Crystal record: PtPdZn (I4mm)

This crystal was built from PtAuZn (I4mm) by replacing Au by Pd.

How was it computed?
Structure relaxed by r2SCAN in our DFT code. Relaxed separately: the hybrid HSE06 (our DFT code).

Computing times, on virtual CPUs of a shared AMD EPYC server
Method | k-points | One run
r2SCAN (our DFT code) | 13×13×13 | 51 s on 1 CPU
r2SCAN-L (VASP) | 13×13×13 | not given
SCAN (VASP) | 13×13×13 | not given
HISS (our DFT code) | 11×11×11 | 42 s on 6 CPUs
HSE06 (our DFT code) | 11×11×11 | 43 s on 6 CPUs
One run is the wall time to compute the 3-atom cell from scratch, at fixed geometry with those k-points, plus any analysis of its bands, orbitals and charges, which differs between methods.

The plasma energy is the unscreened one, from the bands' slopes on the Fermi surface, which was sampled on a fine grid of its own, and not on the k-mesh. It is not the plasmon's energy, which is shifted by transitions between bands. Among metals that have been measured, Drude fits to optical data mostly come within 10% of such values for simple and noble metals. They are up to about 40% lower for transition metals and their compounds, and lower still for strongly correlated ones. The mean over directions is a root mean square. Spin-orbit coupling can matter with Pt: in tests on metals with 5d elements, it lowered the plasma energy by 5% typically and 17% at most. The resistivity is only the part that phonons cause in a perfect, ordered crystal, by the Boltzmann equation with harmonic phonons and no thermal expansion. In tests, half of 74 compounds measured 1.1 to 2 times r2SCAN's value, or 1.2 to 2.1 times PBEsol's, in part from their defects. A quarter measured more, carbides often several times as much, and a few about a third less than was computed. Spin-orbit coupling is left out, and can matter with Pt: in tests with Ta, W, Re, Ir and Pt, leaving it out put the resistivity 4 to 36% low. The mean over directions is the inverse of the mean conductivity, and is near a polycrystal's value. HSE06 tends to make a metal's bands too wide and its moments too large, so a GGA is often nearer to measurement.

Where are the atoms?
The crystal is tetragonal (I4mm). Its primitive cell in POSCAR format:
PtPdZn
1.0
0 -2.8451 0
-2.8451 0 0
1.4226 -1.4226 -5.3188
Zn Pt Pd
1 1 1
Direct
0.6535 0.3465 0.693
0.9968 0.0032 0.0065
0.3096 0.6904 0.3809

What does the calculation predict?
Property | r2SCAN | HSE06
Formation energy (eV/atom) | −0.464 | −0.556
Volume per atom (Å³) | 14.35 | 14.43
Resistivity from phonons at 300 K (mean over directions), in μΩ cm | 3.83 | n/a
Drude plasma energy (mean over directions), in eV | 7.04 | n/a

It has no band gap in r2SCAN, and the states at the Fermi level are mainly Pt d and Pd d. It has none in HISS or HSE06 either.

What is known of its stability?
At 0 K, r2SCAN finds no imaginary vibration in a supercell of 375 atoms.